Computed properties of NaAg3ZrTe4 (P-43m)

The starting structure is a calculated one from the Open Quantum Materials Database.

Method
Our DFT code relaxed the cell in r2SCAN, with our DFT code's soft PAW datasets, plane waves to 500 eV, Gaussian smearing of 0.02 eV. A copy was also relaxed with the hybrid HSE06 (our DFT code) and PBEsol (our DFT code).

Computing times, on virtual CPUs of a shared Intel Xeon server
Method | k-points | One run
r2SCAN (our DFT code) | 4×4×4 | 78 s on 1 CPU
PBEsol (our DFT code) | 4×4×4 | 44 s on 1 CPU
r2SCAN+rVV10 (our DFT code) | 4×4×4 | 70 s on 1 CPU
RS-DDH+SOC (our DFT code) | 2×2×2 | 3.7 min on 2 CPUs
HSE06 (our DFT code) | 3×3×3 | 1.8 min on 2 CPUs
One run is the wall time to compute the 9-atom cell from scratch, at fixed geometry with those k-points, plus any analysis of its bands, orbitals and charges, which differs between methods. One run of RS-DDH+SOC (our DFT code) leaves out the run for its permittivity. Semilocal runs correct the energies, forces and stresses of HSE06 (our DFT code) for a coarse k-mesh, and a single run's time leaves them out.

Spin-orbit coupling is left out of the properties listed below, though the crystal holds Te. The HSE06 k-mesh is coarse, which can put its gap about 0.05 eV off.

Structure
{"space_group": "P-43m (No. 215)", "abc_angstrom": [6.655, 6.655, 6.655], "angles": [90, 90, 90], "sites": [["Na", "1a", 0, 0, 0], ["Zr", "1b", 0.5, 0.5, 0.5], ["Ag", "3c", 0, 0.5, 0.5], ["Te", "4e", 0.2613, 0.2613, 0.2613]]}

Na has 4 Te at 3.01 Å.

Properties
Property | r2SCAN | HSE06 | PBEsol
Band gap (eV) | 1.89 | 2.38 | 1.57
Formation energy (eV/atom) | −0.616 | −0.665 | −0.466
Volume per atom (Å³) | 32.75 | 33.19 | 31.31
Mean static permittivity | 7.3 | n/a | 7.9
Bulk modulus (GPa) | n/a | 26 | 33
Harmonic-mean electron mass (m_e) | 1.156 | 1.135 | 0.997

In r2SCAN the gap is indirect; the valence edge is mainly Te p. AK13 in the program VASP disagrees on the harmonic-mean electron mass, giving 1.803 m_e. LDA in the program VASP disagrees on the harmonic-mean electron mass, giving 0.446 m_e.

Stability
At 0 K, r2SCAN finds no imaginary vibration at the zone centre, though the machine-learned potential MACE-MPA-0+D3(BJ) finds a vibration that is very soft or unstable.